Relaxed structures: MoNiB2

The outermost plane of Ni on both faces of a (001) film of MoNiB2 was replaced by Co, Ir or Pt. The film has 24 atoms in its cell. They relaxed, at the in-plane lattice that an earlier step gave it.

A (001) film of MoNiB2, about 13 Å thick (on the ordered crystal's own axes), relaxed in PBEsol:
24
Lattice="5.2704 0 0 0 3.1015 0 0 0 25.489" pbc="T T F"
Ni 1.881 2.326 6.561
B 2.825 0.775 7.412
B 0.983 0.775 7.451
Mo 4.525 2.326 7.554
B 0.142 0.775 9.026
B 3.608 0.775 9.042
Mo 1.908 2.326 9.094
Ni 4.408 2.326 10.068
Ni 0.844 0.775 10.965
Mo 3.344 0.775 11.95
B 1.626 2.326 11.968
B 5.114 2.326 11.975
Mo 0.709 0.775 13.539
B 2.479 2.326 13.514
B 4.261 2.326 13.521
Ni 3.479 0.775 14.524
Ni 1.772 2.326 15.421
B 0.973 0.775 16.447
Mo 4.543 2.326 16.395
B 2.778 0.775 16.463
Mo 1.89 2.326 17.935
B 3.619 0.775 18.038
B 0.19 0.775 18.077
Ni 4.516 2.326 18.928

A (001) film of MoNiB2, about 13 Å thick (on the ordered crystal's own axes), relaxed in r2SCAN:
24
Lattice="5.2704 0 0 0 3.1015 0 0 0 25.489" pbc="T T F"
Ni 1.881 2.326 6.528
B 0.981 0.775 7.411
B 2.826 0.775 7.37
Mo 4.524 2.326 7.52
B 0.141 0.775 9
B 3.607 0.775 9.012
Mo 1.906 2.326 9.063
Ni 4.412 2.326 10.046
Ni 0.843 0.775 10.954
Mo 3.346 0.775 11.954
B 1.628 2.326 11.965
B 5.114 2.326 11.967
Mo 0.711 0.775 13.535
B 2.479 2.326 13.522
B 4.263 2.326 13.524
Ni 3.479 0.775 14.535
Ni 1.777 2.326 15.443
Mo 4.541 2.326 16.426
B 0.972 0.775 16.477
B 2.776 0.775 16.489
Mo 1.889 2.326 17.968
B 0.191 0.775 18.119
B 3.616 0.775 18.078
Ni 4.516 2.326 18.961

A (001) film of MoNiB2, about 13 Å thick (on the ordered crystal's own axes), with Co for the outermost Ni, spin-polarized, relaxed in PBEsol:
24
Lattice="5.2704 0 0 0 3.1015 0 0 0 25.367" pbc="T T F"
Co 1.884 2.326 6.519
B 2.829 0.775 7.328
B 0.976 0.775 7.376
Mo 4.525 2.326 7.486
B 0.141 0.775 8.96
B 3.611 0.775 8.971
Mo 1.909 2.326 9.031
Ni 4.407 2.326 10.011
Ni 0.85 0.775 10.897
Mo 3.34 0.775 11.893
B 1.622 2.326 11.911
B 5.114 2.326 11.913
Mo 0.705 0.775 13.474
B 2.478 2.326 13.454
B 4.257 2.326 13.456
Ni 3.485 0.775 14.47
Ni 1.772 2.326 15.356
Mo 4.544 2.326 16.336
B 0.976 0.775 16.396
B 2.776 0.775 16.407
Mo 1.89 2.326 17.881
B 0.194 0.775 18.039
B 3.611 0.775 17.991
Co 4.519 2.326 18.848

A (001) film of MoNiB2, about 13 Å thick (on the ordered crystal's own axes), with Co for the outermost Ni, spin-polarized, relaxed in r2SCAN (doubtful):
24
Lattice="5.2704 0 0 0 3.1015 0 0 0 25.367" pbc="T T F"
Co 1.887 2.326 6.417
B 0.985 0.775 7.341
B 2.827 0.775 7.292
Mo 4.523 2.326 7.46
B 0.138 0.775 8.938
B 3.607 0.775 8.949
Mo 1.903 2.326 8.974
Ni 4.403 2.326 9.992
Ni 0.848 0.775 10.883
Mo 3.346 0.775 11.902
B 1.627 2.326 11.905
B 5.115 2.326 11.904
Mo 0.71 0.775 13.465
B 2.48 2.326 13.463
B 4.262 2.326 13.462
Ni 3.484 0.775 14.484
Ni 1.767 2.326 15.375
B 0.972 0.775 16.418
B 2.773 0.775 16.429
Mo 4.538 2.326 16.393
Mo 1.888 2.326 17.907
B 3.621 0.775 18.026
B 0.191 0.775 18.075
Co 4.522 2.326 18.95

A (001) film of MoNiB2, about 13 Å thick (on the ordered crystal's own axes), with Ir for the outermost Ni, relaxed in PBEsol:
24
Lattice="5.2704 0 0 0 3.1015 0 0 0 25.367" pbc="T T F"
Ir 1.871 2.326 6.311
B 2.874 0.775 7.299
B 0.923 0.775 7.363
Mo 4.516 2.326 7.498
B 0.137 0.775 8.964
B 3.604 0.775 8.976
Mo 1.909 2.326 9.02
Ni 4.407 2.326 10.02
Ni 0.866 0.775 10.885
Mo 3.349 0.775 11.904
B 1.632 2.326 11.906
B 5.121 2.326 11.912
Mo 0.713 0.775 13.463
B 2.486 2.326 13.455
B 4.267 2.326 13.461
Ni 3.501 0.775 14.482
Ni 1.771 2.326 15.347
Mo 4.544 2.326 16.347
B 0.969 0.775 16.39
B 2.773 0.775 16.403
Mo 1.88 2.326 17.869
B 3.558 0.775 18.004
B 0.239 0.775 18.068
Ir 4.506 2.326 19.056

A (001) film of MoNiB2, about 13 Å thick (on the ordered crystal's own axes), with Ir for the outermost Ni, relaxed in r2SCAN:
24
Lattice="5.2704 0 0 0 3.1015 0 0 0 25.367" pbc="T T F"
Ir 1.867 2.326 6.268
B 0.921 0.775 7.324
B 2.874 0.775 7.253
Mo 4.514 2.326 7.47
B 0.136 0.775 8.939
B 3.602 0.775 8.947
Mo 1.908 2.326 8.983
Ni 4.408 2.326 10.001
Ni 0.868 0.775 10.87
Mo 3.352 0.775 11.913
B 1.635 2.326 11.903
B 5.122 2.326 11.902
Mo 0.717 0.775 13.454
B 2.487 2.326 13.465
B 4.271 2.326 13.464
Ni 3.504 0.775 14.497
Ni 1.773 2.326 15.366
B 0.967 0.775 16.42
B 2.771 0.775 16.428
Mo 4.543 2.326 16.384
Mo 1.878 2.326 17.897
B 3.556 0.775 18.043
B 0.239 0.775 18.114
Ir 4.502 2.326 19.099

A (001) film of MoNiB2, about 13 Å thick (on the ordered crystal's own axes), with Pt for the outermost Ni, relaxed in PBEsol:
24
Lattice="5.2704 0 0 0 3.1015 0 0 0 25.367" pbc="T T F"
Pt 1.868 2.326 6.252
B 2.854 0.775 7.34
B 0.949 0.775 7.389
Mo 4.519 2.326 7.498
B 0.138 0.775 8.97
B 3.602 0.775 8.986
Mo 1.907 2.326 9.011
Ni 4.405 2.326 10.012
Ni 0.857 0.775 10.894
Mo 3.353 0.775 11.898
B 1.635 2.326 11.903
B 5.121 2.326 11.912
Mo 0.718 0.775 13.469
B 2.486 2.326 13.454
B 4.27 2.326 13.464
Ni 3.492 0.775 14.473
Ni 1.77 2.326 15.355
B 0.967 0.775 16.381
B 2.773 0.775 16.397
Mo 4.542 2.326 16.356
Mo 1.884 2.326 17.869
B 0.219 0.775 18.027
B 3.584 0.775 17.978
Pt 4.503 2.326 19.115

A (001) film of MoNiB2, about 13 Å thick (on the ordered crystal's own axes), with Pt for the outermost Ni, relaxed in r2SCAN:
24
Lattice="5.2704 0 0 0 3.1015 0 0 0 25.367" pbc="T T F"
Pt 1.865 2.326 6.202
B 2.852 0.775 7.298
B 0.948 0.775 7.35
Mo 4.517 2.326 7.469
B 0.136 0.775 8.945
B 3.6 0.775 8.957
Mo 1.904 2.326 8.973
Ni 4.407 2.326 9.992
Ni 0.859 0.775 10.88
Mo 3.358 0.775 11.905
B 1.638 2.326 11.899
B 5.123 2.326 11.903
Mo 0.722 0.775 13.462
B 2.488 2.326 13.464
B 4.274 2.326 13.468
Ni 3.494 0.775 14.487
Ni 1.772 2.326 15.375
B 0.965 0.775 16.41
B 2.771 0.775 16.422
Mo 4.539 2.326 16.394
Mo 1.882 2.326 17.898
B 3.583 0.775 18.017
B 0.217 0.775 18.069
Pt 4.501 2.326 19.165
